Relaxed structures: FePd

One point defect at a time was put into FePd: Fe vacancy; Pd vacancy; Fe-on-Pd antisite. The perfect cell has 32 atoms. Its lattice was held, and the atoms relaxed.

A neutral Fe vacancy in FePd (R-3m), 32-atom cell, spin-polarized, relaxed in PBE:
{"group": "R-3m", "cell": {"a": 10.887, "c": 13.04}, "sites": [["Fe", "9e", 0, 0.5, 0], ["Fe", "18f", 0, 0.2547, 0], ["Fe", "18h", 0.0828, 0.1657, 0.6677], ["Pd", "3b", 0, 0, 0.5], ["Pd", "9d", 0, 0.5, 0.5], ["Pd", "18g", 0, 0.2496, 0.5], ["Pd", "18h", 0.0832, 0.1663, 0.1621]]}

A neutral Pd vacancy in FePd (R-3m), 32-atom cell, spin-polarized, relaxed in PBE:
{"group": "R-3m", "cell": {"a": 10.887, "c": 13.04}, "sites": [["Fe", "3a", 0, 0, 0], ["Fe", "9e", 0, 0.5, 0], ["Fe", "18f", 0, 0.2516, 0], ["Fe", "18h", 0.0815, 0.1631, 0.6643], ["Pd", "9d", 0, 0.5, 0.5], ["Pd", "18g", 0, 0.2448, 0.5], ["Pd", "18h", 0.0839, 0.1677, 0.167]]}

A neutral Fe-on-Pd antisite in FePd (R-3m), 32-atom cell, spin-polarized, relaxed in PBE:
{"group": "R-3m", "cell": {"a": 10.887, "c": 13.04}, "sites": [["Fe", "3a", 0, 0, 0], ["Fe", "3b", 0, 0, 0.5], ["Fe", "9e", 0, 0.5, 0], ["Fe", "18f", 0, 0.2539, 0], ["Fe", "18h", 0.0805, 0.1611, 0.6669], ["Pd", "9d", 0, 0.5, 0.5], ["Pd", "18g", 0, 0.2463, 0.5], ["Pd", "18h", 0.0838, 0.1677, 0.1646]]}
